Trigonal TiSi4C5 from first principles

This crystal was modelled from SnSi4C5 (R3m; itself made from SiC by substitution) by replacing Sn by Ti.

We optimised the atoms and lattice with plane-wave PBE in VASP, keeping the symmetry. For comparison we relaxed it with the machine-learned potential PET-OMat-S.

Computing times, on virtual CPUs of a shared server
Method | k-points | One run
PBE (VASP) | 9×9×9 | 3.5 min on 1 CPU
PET-OMat-S | n/a | under 1 s on 1 CPU
One run is the wall time to compute the 10-atom cell from scratch, at fixed geometry with those k-points, plus any analysis of its bands, orbitals and charges, which differs between methods.

The formation energy's elemental references include diamond-cubic C. In PBE, the conduction edge lies off the points of symmetry and was only roughly located, which at times puts the electron mass 10% or more off. In PBE, the valence edge lies off the points of symmetry and was only roughly located, which at times puts the hole mass 10% or more off.

data_TiSi4C5
_symmetry_space_group_name_H-M 'R3m'
_symmetry_Int_Tables_number 160
_cell_length_a 3.14
_cell_length_b 3.14
_cell_length_c 38.765
_cell_angle_alpha 90
_cell_angle_beta 90
_cell_angle_gamma 120
loop_
_atom_site_label
_atom_site_fract_x
_atom_site_fract_y
_atom_site_fract_z
C1 0 0 0.1334
C2 0 0 0.4019
C3 0 0 0.5961
C4 0 0 0.8652
C5 0 0 0.0036
Si1 0 0 0.0841
Si2 0 0 0.3522
Si3 0 0 0.5478
Si4 0 0 0.8159
Ti1 0 0 0.9498

Ti has 4 C at 1.98 to 2.09 Å; Si has 4 C at 1.87 to 1.93 Å.

At 0 K, PET-OMat-S finds no imaginary vibration in a supercell of 40 atoms.

Property | PBE | PET-OMat-S
Band gap (eV) | 1.08 | n/a
Formation energy (eV/atom) | −0.198 | −0.185
Volume per atom (Å³) | 11.03 | 11.05
Bulk modulus (GPa) | n/a | 192
Harmonic-mean electron mass (m_e) | 0.543 | n/a
Harmonic-mean hole mass (m_e) | 0.85 | n/a

In PBE the gap is indirect; the valence edge is mainly C p; the conduction edge is mainly Ti d. The tight-binding model GFN1-xTB disagrees on the harmonic-mean electron mass, giving 1.429 m_e.